Relaxed structures: CoAl

The amount of In in CoAl was varied, by putting it in place of one Al atom in cells of 36, 16 and 8 atoms. In each cell the atoms and the lattice relaxed.

CoAl (P63/mmc), spin-polarized, relaxed in LDA (CP2K):
{"group": "P6_3/mmc", "cell": {"a": 2.645, "c": 7.571}, "sites": [["Al", "2a", 0, 0, 0], ["Co", "2c", "1/3", "2/3", 0.25]]}

In substituting for Al in CoAl (P63/mmc), 5.56% In, spin-polarized, relaxed in PBEsol (VASP):
{"group": "P-3m1", "cell": {"a": 8.096, "c": 7.683}, "sites": [["Al", "1b", 0, 0, 0.5], ["Al", "2d", "1/3", "2/3", 0.001], ["Al", "2d", "1/3", "2/3", 0.5027], ["Al", "6g", 0, 0.338, 0], ["Al", "6h", 0, 0.3343, 0.5], ["Co", "6i", 0.1127, 0.5563, 0.2512], ["Co", "6i", 0.116, 0.2321, 0.256], ["Co", "6i", 0.222, 0.444, 0.7515], ["In", "1a", 0, 0, 0]]}

In substituting for Al in CoAl (P63/mmc), 12.5% In, spin-polarized, relaxed in PBEsol (VASP):
{"group": "P-3m1", "cell": {"a": 5.445, "c": 7.71}, "sites": [["Al", "1b", 0, 0, 0.5], ["Al", "3e", 0, 0.5, 0], ["Al", "3f", 0, 0.5, 0.5], ["Co", "2d", "1/3", "2/3", 0.7525], ["Co", "6i", 0.1738, 0.3476, 0.2565], ["In", "1a", 0, 0, 0]]}

In substituting for Al in CoAl (P63/mmc), 25% In, spin-polarized, relaxed in PBEsol (VASP):
8
Lattice="2.7639 0 0 -1.382 2.3937 0 0 0 15.5198" pbc="T T T"
In 0 0 0
Co 0 1.596 2.147
Al 0 0 4
Co 1.382 0.798 5.885
Al 0 0 7.76
Co 0 1.596 9.634
Al 0 0 11.519
Co 1.382 0.798 13.373
